Crystal record: AcHgO6I (P312)

The starting structure is a calculated one from the Alexandria database (agm005082378).

The geometry is from r2SCAN (our DFT code, 590 eV cutoff) under symmetry constraints. Single-point runs followed with the hybrid HSE06 (VASP) and the hybrid DD-PBE0+SOC (our DFT code). Values from PBEsol (our DFT code) follow a separate relaxation.

Computing times, on virtual CPUs of a shared AMD EPYC server
Method | k-points | One run
r2SCAN (our DFT code) | 5×5×5 | 55 s on 1 CPU
PBEsol (our DFT code) | 5×5×5 | 43 s on 1 CPU
SCAN+rVV10 (VASP) | 5×5×5 | not given
r2SCAN+D3(BJ) (our DFT code) | 5×5×5 | 30 s on 1 CPU
HSE06 (VASP) | 3×3×3 | not given
DD-PBE0+SOC (our DFT code) | 3×3×3 | 8.7 min on 4 CPUs
One run is the wall time to compute the 9-atom cell from scratch, at fixed geometry with those k-points, plus any analysis of its bands, orbitals and charges, which differs between methods. One run of DD-PBE0+SOC (our DFT code) leaves out the run for its permittivity.

The formation energy's elemental references include the I2 molecule. DD-PBE0 is a dielectric-dependent global hybrid on PBE, whose share of exact exchange is 1/ε∞. By the cell's electronic permittivity in r2SCAN, 1/ε∞ is 26.1%.

The crystal is trigonal (P312). Its primitive cell in extended XYZ format, in Å:
9
Lattice="-2.8221 4.888 0 -2.8221 -4.888 0 0 0 5.122" pbc="T T T"
O -1.279 1.639 4.032
O -3.602 2.961 4.032
O -3.585 0.289 4.032
O -4.365 1.639 1.09
O -2.043 2.961 1.09
O -2.059 0.289 1.09
I -2.822 1.629 0
Hg 0 0 0
Ac -2.822 -1.629 2.561

Ac has 6 O at 2.53 Å; Hg has 6 O at 2.35 Å; I has 6 O at 1.89 Å.

At 0 K, r2SCAN finds it unstable, with imaginary vibration at the zone centre (down to 31i cm⁻¹).

Property | Method and value
Band gap (eV) | r2SCAN gives 2.06, HSE06 gives 3.10, PBEsol gives 1.47, DD-PBE0+SOC gives 3.89
Formation energy (eV/atom) | r2SCAN gives −1.371, PBEsol gives −1.318
Volume per atom (Å³) | r2SCAN gives 15.70, PBEsol gives 15.53
Bulk modulus (GPa) | PBEsol gives 110
Harmonic-mean electron mass (m_e) | r2SCAN gives 0.432, PBEsol gives 0.428
Harmonic-mean hole mass (m_e) | r2SCAN gives 4.50, PBEsol gives 4.30
Mean electronic permittivity | r2SCAN gives 3.83, PBEsol gives 4.26
Shear modulus (GPa) | PBEsol gives 32
Debye temperature from elasticity (K) | PBEsol gives 274

In r2SCAN the gap is indirect; the valence edge is mainly O p.